Relaxed structures: Pd5Au2Cu

In Pd5Au2Cu, one Pd atom in 20 (next to 4 Au and 8 Pd) was replaced by Ag or Pt. All runs used one cell of 32 atoms, in which the atoms and the lattice relaxed.

Pd5Au2Cu (I4/mmm), relaxed in HSE06:
{"group": "I4/mmm", "cell": {"a": 5.52, "c": 8.018}, "sites": [["Au", "4c", 0, 0.5, 0], ["Cu", "2b", 0, 0, 0.5], ["Pd", "2a", 0, 0, 0], ["Pd", "8f", 0.25, 0.25, 0.25]]}

Ag substituting for Pd (next to 4 Au and 8 Pd) in Pd5Au2Cu (I4/mmm), 1 in 20, relaxed in r2SCAN:
{"group": "I4/mmm", "cell": {"a": 7.816, "c": 15.979}, "sites": [["Ag", "2a", 0, 0, 0], ["Au", "8f", 0.25, 0.25, 0.25], ["Au", "8h", 0.2488, 0.2488, 0.5], ["Cu", "4c", 0, 0.5, 0], ["Cu", "4e", 0, 0, 0.249], ["Pd", "2b", 0, 0, 0.5], ["Pd", "4d", 0, 0.5, 0.25], ["Pd", "16n", 0, 0.2497, 0.3748], ["Pd", "16n", 0, 0.2513, 0.1253]]}

Ag substituting for Pd (next to 4 Au and 8 Pd) in Pd5Au2Cu (I4/mmm), 1 in 20, relaxed in PBEsol:
{"group": "I4/mmm", "cell": {"a": 7.751, "c": 15.827}, "sites": [["Ag", "2a", 0, 0, 0], ["Au", "8f", 0.25, 0.25, 0.25], ["Au", "8h", 0.249, 0.249, 0.5], ["Cu", "4c", 0, 0.5, 0], ["Cu", "4e", 0, 0, 0.2492], ["Pd", "2b", 0, 0, 0.5], ["Pd", "4d", 0, 0.5, 0.25], ["Pd", "16n", 0, 0.2497, 0.3748], ["Pd", "16n", 0, 0.2513, 0.1254]]}

Ag substituting for Pd (next to 4 Au and 8 Pd) in Pd5Au2Cu (I4/mmm), 1 in 20, relaxed in r2SCAN+SOC:
{"group": "I4/mmm", "cell": {"a": 7.816, "c": 15.933}, "sites": [["Ag", "2a", 0, 0, 0], ["Au", "8f", 0.25, 0.25, 0.25], ["Au", "8h", 0.2487, 0.2487, 0.5], ["Cu", "4c", 0, 0.5, 0], ["Cu", "4e", 0, 0, 0.249], ["Pd", "2b", 0, 0, 0.5], ["Pd", "4d", 0, 0.5, 0.25], ["Pd", "16n", 0, 0.2497, 0.3748], ["Pd", "16n", 0, 0.2513, 0.1252]]}

Ag substituting for Pd (next to 4 Au and 8 Pd) in Pd5Au2Cu (I4/mmm), 1 in 20, relaxed in HSE06:
{"group": "I4/mmm", "cell": {"a": 7.829, "c": 16.026}, "sites": [["Ag", "2a", 0, 0, 0], ["Au", "8f", 0.25, 0.25, 0.25], ["Au", "8h", 0.2483, 0.2483, 0.5], ["Cu", "4c", 0, 0.5, 0], ["Cu", "4e", 0, 0, 0.249], ["Pd", "2b", 0, 0, 0.5], ["Pd", "4d", 0, 0.5, 0.25], ["Pd", "16n", 0, 0.2496, 0.3747], ["Pd", "16n", 0, 0.2514, 0.1251]]}

Pt substituting for Pd (next to 4 Au and 8 Pd) in Pd5Au2Cu (I4/mmm), 1 in 20, relaxed in r2SCAN:
{"group": "I4/mmm", "cell": {"a": 7.806, "c": 15.957}, "sites": [["Au", "8f", 0.25, 0.25, 0.25], ["Au", "8h", 0.2492, 0.2492, 0.5], ["Cu", "4c", 0, 0.5, 0], ["Cu", "4e", 0, 0, 0.2505], ["Pd", "2b", 0, 0, 0.5], ["Pd", "4d", 0, 0.5, 0.25], ["Pd", "16n", 0, 0.2498, 0.1247], ["Pd", "16n", 0, 0.2498, 0.3748], ["Pt", "2a", 0, 0, 0]]}

Pt substituting for Pd (next to 4 Au and 8 Pd) in Pd5Au2Cu (I4/mmm), 1 in 20, relaxed in PBEsol:
{"group": "I4/mmm", "cell": {"a": 7.743, "c": 15.809}, "sites": [["Au", "8f", 0.25, 0.25, 0.25], ["Au", "8h", 0.2492, 0.2492, 0.5], ["Cu", "4c", 0, 0.5, 0], ["Cu", "4e", 0, 0, 0.2503], ["Pd", "2b", 0, 0, 0.5], ["Pd", "4d", 0, 0.5, 0.25], ["Pd", "16n", 0, 0.2498, 0.3748], ["Pd", "16n", 0, 0.2499, 0.1248], ["Pt", "2a", 0, 0, 0]]}

Pt substituting for Pd (next to 4 Au and 8 Pd) in Pd5Au2Cu (I4/mmm), 1 in 20, relaxed in r2SCAN+SOC:
{"group": "I4/mmm", "cell": {"a": 7.804, "c": 15.922}, "sites": [["Au", "8f", 0.25, 0.25, 0.25], ["Au", "8h", 0.2494, 0.2494, 0.5], ["Cu", "4c", 0, 0.5, 0], ["Cu", "4e", 0, 0, 0.2505], ["Pd", "2b", 0, 0, 0.5], ["Pd", "4d", 0, 0.5, 0.25], ["Pd", "16n", 0, 0.2497, 0.1247], ["Pd", "16n", 0, 0.2498, 0.3748], ["Pt", "2a", 0, 0, 0]]}

Pt substituting for Pd (next to 4 Au and 8 Pd) in Pd5Au2Cu (I4/mmm), 1 in 20, relaxed in HSE06:
{"group": "I4/mmm", "cell": {"a": 7.815, "c": 15.997}, "sites": [["Au", "8f", 0.25, 0.25, 0.25], ["Au", "8h", 0.2492, 0.2492, 0.5], ["Cu", "4c", 0, 0.5, 0], ["Cu", "4e", 0, 0, 0.2504], ["Pd", "2b", 0, 0, 0.5], ["Pd", "4d", 0, 0.5, 0.25], ["Pd", "16n", 0, 0.2495, 0.1246], ["Pd", "16n", 0, 0.2498, 0.3748], ["Pt", "2a", 0, 0, 0]]}
